AuGaSe2 (P-4m2)

This crystal was built from AgGaSe2 (P-4m2) by replacing Ag by Au.

Method
Our DFT code relaxed the cell in r2SCAN, with our DFT code's soft PAW datasets, plane waves to 500 eV, Gaussian smearing of 0.02 eV. A copy was also relaxed with the hybrid HSE06 (VASP), PBEsol (our DFT code) and the machine-learned potential SevenNet-l3i5.

Computing times, on virtual CPUs of a shared Intel Xeon server
Method | k-points | One run
r2SCAN (our DFT code) | 7×7×5 | 71 s on 1 CPU
r2SCAN (GPAW) | 7×7×5 | not given
PBEsol (our DFT code) | 7×7×5 | 63 s on 1 CPU
MS2 (GPAW) | 7×7×5 | not given
HISS (our DFT code) | 4×4×3 | 1.7 min on 1 CPU
HSE06 (VASP) | 4×4×3 | not given
SevenNet-l3i5 | n/a | under 1 s on 1 CPU
One run is the wall time to compute the 4-atom cell from scratch, at fixed geometry with those k-points, plus any analysis of its bands, orbitals and charges, which differs between methods. Semilocal runs correct the energies, forces and stresses of HISS (our DFT code) and HSE06 (VASP) for a coarse k-mesh, and a single run's time leaves them out.

A machine-learned potential finds that this structure, once disturbed, distorts and gains at least 50 meV per atom.

Structure
The crystal is tetragonal (P-4m2). Its primitive cell in POSCAR format:
AuGaSe2
1.0
4.0012 0 0
0 4.0012 0
0 0 6.1479
Ga Se Au
1 2 1
Direct
0.5 0.5 0.5
0 0.5 0.2689
0.5 0 0.7311
0 0 0

Ga has 4 Se at 2.45 Å; Au has 4 Se at 2.60 Å.

Properties
Formation energy (eV/atom): r2SCAN gives −0.350, HSE06 gives −0.391, PBEsol gives −0.261, SevenNet-l3i5 gives −0.282
Volume per atom (Å³): r2SCAN gives 24.61, HSE06 gives 24.68, PBEsol gives 24.26, SevenNet-l3i5 gives 25.90
Highest TO phonon at Γ (cm⁻¹): r2SCAN gives 252, PBEsol gives 242, SevenNet-l3i5 gives 194

It has no band gap in r2SCAN. It has none in HSE06 either. The hybrid HISS in our DFT code disagrees on the band gap, giving 0.42 eV. The hybrid HSE06 in our DFT code has no result, as its electronic state failed the program's own checks.

Stability
At 0 K, r2SCAN finds it unstable, with imaginary vibration at the zone centre (down to 38i cm⁻¹).